Relaxed structures: Pd2As

Biaxial strain was applied to Pd2As in the (001) plane. Positive strain is tensile. The atoms and the rest of the lattice relaxed, so that the only stress is the imposed one.

Pd2As (Cmc21), relaxed in r2SCAN (VASP):
{"group": "Cmc2_1", "cell": {"a": 3.403, "b": 16.878, "c": 6.569}, "sites": [["As", "4a", 0, 0.2008, 0.7321], ["As", "4a", 0, 0.4414, 0.6978], ["Pd", "4a", 0, 0.041, 0.4822], ["Pd", "4a", 0, 0.1666, 0.1133], ["Pd", "4a", 0, 0.3223, 0.9638], ["Pd", "4a", 0, 0.4166, 0.3252]]}

Pd2As (Cmc21), relaxed in PBEsol (VASP):
{"group": "Cmc2_1", "cell": {"a": 3.234, "b": 16.957, "c": 6.621}, "sites": [["As", "4a", 0, 0.2057, 0.7292], ["As", "4a", 0, 0.4414, 0.6987], ["Pd", "4a", 0, 0.0361, 0.4979], ["Pd", "4a", 0, 0.1745, 0.103], ["Pd", "4a", 0, 0.3284, 0.9567], ["Pd", "4a", 0, 0.4142, 0.3286]]}

Pd2As (Cmc21), -1.2% biaxial strain in the (001) plane, relaxed in r2SCAN (VASP):
{"group": "Cmc2_1", "cell": {"a": 3.363, "b": 16.673, "c": 6.649}, "sites": [["As", "4a", 0, 0.2021, 0.7298], ["As", "4a", 0, 0.4416, 0.6978], ["Pd", "4a", 0, 0.0384, 0.4887], ["Pd", "4a", 0, 0.1685, 0.1113], ["Pd", "4a", 0, 0.3244, 0.9607], ["Pd", "4a", 0, 0.415, 0.3259]]}

Pd2As (Cmc21), -1.2% biaxial strain in the (001) plane, relaxed in PBEsol (VASP):
{"group": "Cmc2_1", "cell": {"a": 3.195, "b": 16.754, "c": 6.715}, "sites": [["As", "4a", 0, 0.2054, 0.7294], ["As", "4a", 0, 0.4415, 0.6984], ["Pd", "4a", 0, 0.0353, 0.5004], ["Pd", "4a", 0, 0.1744, 0.1033], ["Pd", "4a", 0, 0.3284, 0.9551], ["Pd", "4a", 0, 0.4135, 0.3276]]}

Pd2As (Cmc21), -2.4% biaxial strain in the (001) plane, relaxed in r2SCAN (VASP):
{"group": "Cmc2_1", "cell": {"a": 3.322, "b": 16.471, "c": 6.749}, "sites": [["As", "4a", 0, 0.2033, 0.7732], ["As", "4a", 0, 0.4419, 0.8021], ["Pd", "4a", 0, 0.0353, 0.0024], ["Pd", "4a", 0, 0.1705, 0.3909], ["Pd", "4a", 0, 0.3265, 0.5433], ["Pd", "4a", 0, 0.4132, 0.1738]]}

Pd2As (Cmc21), -2.4% biaxial strain in the (001) plane, relaxed in PBEsol (VASP):
{"group": "Cmc2_1", "cell": {"a": 3.156, "b": 16.55, "c": 6.82}, "sites": [["As", "4a", 0, 0.2053, 0.7288], ["As", "4a", 0, 0.4417, 0.699], ["Pd", "4a", 0, 0.0344, 0.5036], ["Pd", "4a", 0, 0.1743, 0.1032], ["Pd", "4a", 0, 0.3285, 0.953], ["Pd", "4a", 0, 0.4128, 0.3266]]}

Pd2As (Cmc21), -3.6% biaxial strain in the (001) plane, relaxed in r2SCAN (VASP):
{"group": "Cmc2_1", "cell": {"a": 3.281, "b": 16.268, "c": 6.871}, "sites": [["As", "4a", 0, 0.204, 0.7241], ["As", "4a", 0, 0.442, 0.6986], ["Pd", "4a", 0, 0.0326, 0.506], ["Pd", "4a", 0, 0.1718, 0.1075], ["Pd", "4a", 0, 0.328, 0.9526], ["Pd", "4a", 0, 0.4117, 0.3255]]}

Pd2As (Cmc21), -3.6% biaxial strain in the (001) plane, relaxed in PBEsol (VASP):
{"group": "Cmc2_1", "cell": {"a": 3.117, "b": 16.347, "c": 6.941}, "sites": [["As", "4a", 0, 0.2053, 0.7725], ["As", "4a", 0, 0.4419, 0.799], ["Pd", "4a", 0, 0.0334, 0.9929], ["Pd", "4a", 0, 0.1738, 0.3972], ["Pd", "4a", 0, 0.3283, 0.5495], ["Pd", "4a", 0, 0.4122, 0.1746]]}

Pd2As (Cmc21), -3.6% biaxial strain in the (001) plane, other dimensions held, relaxed in r2SCAN (VASP):
{"group": "Cmc2_1", "cell": {"a": 3.281, "b": 16.268, "c": 6.568}, "sites": [["As", "4a", 0, 0.2046, 0.7252], ["As", "4a", 0, 0.4422, 0.6991], ["Pd", "4a", 0, 0.0348, 0.5005], ["Pd", "4a", 0, 0.1727, 0.107], ["Pd", "4a", 0, 0.3281, 0.9546], ["Pd", "4a", 0, 0.4125, 0.3279]]}

Pd2As (Cmc21), -3.6% biaxial strain in the (001) plane, other dimensions held, relaxed in PBEsol (VASP):
{"group": "Cmc2_1", "cell": {"a": 3.117, "b": 16.347, "c": 6.621}, "sites": [["As", "4a", 0, 0.2059, 0.7712], ["As", "4a", 0, 0.4418, 0.8008], ["Pd", "4a", 0, 0.0348, 0.9969], ["Pd", "4a", 0, 0.1752, 0.3973], ["Pd", "4a", 0, 0.329, 0.5473], ["Pd", "4a", 0, 0.4127, 0.1723]]}
